Relaxed structures: TiTa2VSi8

One point defect at a time was put into TiTa2VSi8: Si vacancy (next to 2 Si, 4 Ta and 2 V); Si vacancy (next to 4 Si, 2 Ta and 2 V); Si vacancy (next to 2 Si, 4 Ta and 2 Ti). The perfect cell has 36 atoms. Its lattice was held, and the atoms relaxed.

A neutral Si vacancy (next to 2 Si, 4 Ta and 2 V) in TiTa2VSi8 (C2), 36-atom cell, spin-polarized, relaxed in r2SCAN:
35
Lattice="7.1057 3.5031 0 0 -5.2546 6.8465 0 -5.2546 -6.8465" pbc="T T T"
Ti 7.054 -1.74 -5.437
Si 0 -7.006 -3.454
Si 5.306 -1.76 -3.486
Si 7.076 0.006 -3.475
Si 1.773 -5.253 -3.437
Si 3.555 -3.541 -3.402
Ta 5.296 -0.003 -1.462
Ta 1.757 -7.031 -1.432
Ta 1.757 -3.488 -1.446
Ta 5.348 -3.478 -1.432
Si 7.072 -5.26 -0.657
Si 0.034 -5.249 -0.657
Si 0 -1.752 -0.735
Si 3.553 -1.772 -0.705
Si 2.152 -5.256 0.558
Si 4.954 -5.253 0.558
Si 1.778 -8.785 0.906
Si 1.784 -1.704 0.9
Si 5.328 -1.724 0.906
Si 5.321 1.704 0.9
Ti 0 -7.006 1.39
Ti 0.051 -3.515 1.409
V 3.56 -7.163 1.491
V 3.546 -3.346 1.491
V 3.553 0 1.509
Si 1.795 -7.018 3.342
Si 3.553 -5.255 3.272
Si 5.311 -3.491 3.342
Si 0.03 -5.26 3.371
Si 1.8 -3.495 3.36
Si 3.551 -1.714 3.445
Si 5.333 -0.002 3.409
Ta 1.81 -5.251 5.385
Ta 5.349 -1.767 5.401
Si 3.552 -3.483 6.142

A neutral Si vacancy (next to 2 Si, 4 Ta and 2 V) in TiTa2VSi8 (C2), 36-atom cell, spin-polarized, relaxed in PBEsol:
35
Lattice="7.1095 3.5008 0 0 -5.2512 6.7517 0 -5.2512 -6.7517" pbc="T T T"
Ti 7.058 -1.734 -5.375
Si 0 -7.002 -3.411
Si 1.773 -5.248 -3.398
Si 3.557 -3.536 -3.361
Si 5.311 -1.756 -3.44
Si 7.081 0.006 -3.429
Ta 1.766 -7.02 -1.404
Ta 1.764 -3.489 -1.416
Ta 5.344 -3.482 -1.404
Ta 5.293 -0.002 -1.427
Si 7.088 -5.254 -0.68
Si 0.021 -5.248 -0.68
Si 0 -1.75 -0.746
Si 3.555 -1.775 -0.709
Si 2.116 -5.254 0.575
Si 4.993 -5.248 0.575
Si 1.78 -8.773 0.918
Si 1.784 -1.709 0.911
Si 5.33 -1.729 0.918
Si 5.326 1.709 0.911
Ti 0 -7.002 1.36
Ti 0.051 -3.517 1.377
V 3.564 -7.138 1.464
V 3.545 -3.364 1.464
V 3.555 0 1.468
Si 3.555 -5.251 3.242
Si 1.794 -7.011 3.295
Si 0.028 -5.258 3.323
Si 1.799 -3.495 3.311
Si 5.315 -3.491 3.295
Si 3.553 -1.715 3.39
Si 5.336 -0.003 3.354
Ta 1.817 -5.249 5.325
Ta 5.346 -1.762 5.336
Si 3.554 -3.476 6.043

A neutral Si vacancy (next to 4 Si, 2 Ta and 2 V) in TiTa2VSi8 (C2), 36-atom cell, relaxed in r2SCAN:
35
Lattice="7.1057 3.5031 0 0 -5.2546 6.8465 0 -5.2546 -6.8465" pbc="T T T"
Ti 0 -5.255 -5.442
Si 0.036 -6.964 -3.475
Si 5.237 -5.154 -3.493
Si 1.904 -5.143 -3.493
Si 1.868 -1.852 -3.493
Si 5.201 -1.863 -3.493
Si 7.07 -0.042 -3.475
Ta 1.801 -7.004 -1.488
Ta 5.304 -0.002 -1.488
Ta 1.719 -3.493 -1.409
Ta 5.386 -3.513 -1.409
Si 3.55 -5.212 -0.804
Si 3.555 -1.794 -0.804
Si 0.057 -8.769 -0.666
Si 0 -5.255 -0.701
Si 7.049 1.763 -0.666
Si 5.296 -5.241 0.836
Si 1.81 -1.765 0.836
Si 1.816 -5.231 0.854
Si 5.29 -1.775 0.854
Si 1.852 -8.763 1.037
Si 5.253 1.757 1.037
Ti 0.014 -7.007 1.397
V 3.551 -6.919 1.387
V 3.554 -0.088 1.387
Ti 7.092 0.001 1.397
V 3.553 -3.503 1.483
Si 3.546 -5.276 3.337
Si 3.559 -1.73 3.337
Si 0 -5.255 3.367
Si 1.779 -3.503 3.352
Si 5.326 -3.504 3.352
Ta 1.788 -5.264 5.364
Ta 5.318 -1.742 5.364
Si 3.553 -3.503 6.176

A neutral Si vacancy (next to 4 Si, 2 Ta and 2 V) in TiTa2VSi8 (C2), 36-atom cell, relaxed in PBEsol:
35
Lattice="7.1095 3.5008 0 0 -5.2512 6.7517 0 -5.2512 -6.7517" pbc="T T T"
Ti 0 -5.251 -5.384
Si 5.228 -5.141 -3.451
Si 1.881 -1.861 -3.451
Si 0.039 -6.952 -3.429
Si 1.925 -5.128 -3.45
Si 5.185 -1.874 -3.45
Si 7.07 -0.049 -3.429
Ta 1.805 -6.997 -1.455
Ta 5.305 -0.004 -1.455
Ta 1.726 -3.491 -1.381
Ta 5.384 -3.511 -1.381
Si 3.552 -5.207 -0.797
Si 3.557 -1.794 -0.797
Si 0.056 -8.763 -0.679
Si 0 -5.251 -0.713
Si 7.054 1.762 -0.679
Si 1.81 -5.226 0.872
Si 5.305 -5.236 0.855
Si 1.804 -1.765 0.855
Si 5.3 -1.775 0.872
Si 1.86 -8.759 1.046
Si 5.25 1.757 1.046
V 3.552 -6.906 1.35
V 3.558 -0.095 1.35
Ti 0.02 -7.005 1.364
V 3.555 -3.501 1.444
Ti 7.09 0.004 1.364
Si 0 -5.251 3.316
Si 3.547 -5.266 3.289
Si 1.776 -3.499 3.301
Si 5.333 -3.503 3.301
Si 3.562 -1.735 3.289
Ta 1.79 -5.263 5.3
Ta 5.32 -1.738 5.3
Si 3.555 -3.501 6.076

A neutral Si vacancy (next to 2 Si, 4 Ta and 2 Ti) in TiTa2VSi8 (C2), 36-atom cell, relaxed in r2SCAN:
35
Lattice="7.1057 3.5031 0 0 -5.2546 6.8465 0 -5.2546 -6.8465" pbc="T T T"
Ti 0 -5.255 -5.421
Si 3.553 -3.503 -3.488
Si 0.001 -6.985 -3.389
Si 1.779 -5.252 -3.446
Si -0.001 -3.524 -3.389
Si 5.327 -1.754 -3.446
Ta 1.849 -7.022 -1.457
Ta 5.257 0.016 -1.457
Ta 1.843 -3.479 -1.443
Ta 5.263 -3.528 -1.443
Si 3.553 -5.259 -0.686
Si 7.104 -5.21 -0.686
Si 0.001 -1.796 -0.686
Si 3.553 -1.747 -0.686
Si 1.542 -5.25 0.534
Si 5.564 -1.757 0.534
Si 1.826 -8.771 0.906
Si 5.278 -5.255 0.928
Si 1.827 -1.751 0.928
Si 5.279 1.765 0.906
Ti 0.008 -7.045 1.45
V 3.553 -3.503 1.445
Ti 7.097 0.039 1.45
V 3.533 -7.001 1.469
V 3.573 -0.005 1.469
Si 3.537 -5.253 3.339
Si 1.781 -3.509 3.349
Si 5.325 -3.497 3.349
Si 3.568 -1.753 3.339
Si 1.779 -6.999 3.359
Si 0 -5.255 3.377
Si 5.327 -0.007 3.359
Ta 1.776 -5.257 5.403
Ta 5.329 -1.749 5.403
Si 3.553 -3.503 6.094

A neutral Si vacancy (next to 2 Si, 4 Ta and 2 Ti) in TiTa2VSi8 (C2), 36-atom cell, relaxed in PBEsol:
35
Lattice="7.1095 3.5008 0 0 -5.2512 6.7517 0 -5.2512 -6.7517" pbc="T T T"
Ti 0 -5.251 -5.361
Si 1.781 -5.251 -3.404
Si 3.555 -3.501 -3.44
Si 5.328 -1.751 -3.404
Si 0 -6.98 -3.347
Si 0 -3.523 -3.347
Ta 1.843 -7.015 -1.423
Ta 1.835 -3.48 -1.411
Ta 5.275 -3.522 -1.411
Ta 5.267 0.013 -1.423
Si 0 -8.709 -0.699
Si 3.557 -5.254 -0.702
Si 0 -1.794 -0.699
Si 3.553 -1.748 -0.702
Si 1.561 -5.245 0.568
Si 5.549 -1.756 0.568
Si 1.826 -8.769 0.914
Si 5.284 -5.254 0.933
Si 1.825 -1.748 0.933
Si 5.283 1.767 0.914
Ti 0.01 -7.045 1.417
V 3.527 -6.988 1.435
V 3.555 -3.501 1.416
V 3.582 -0.013 1.435
Ti 7.099 0.044 1.417
Si 1.779 -6.995 3.309
Si 0 -5.251 3.323
Si 3.538 -5.249 3.294
Si 1.78 -3.506 3.3
Si 5.329 -3.496 3.3
Si 3.572 -1.753 3.294
Si 5.331 -0.007 3.309
Ta 1.775 -5.253 5.34
Ta 5.335 -1.748 5.34
Si 3.555 -3.501 5.989
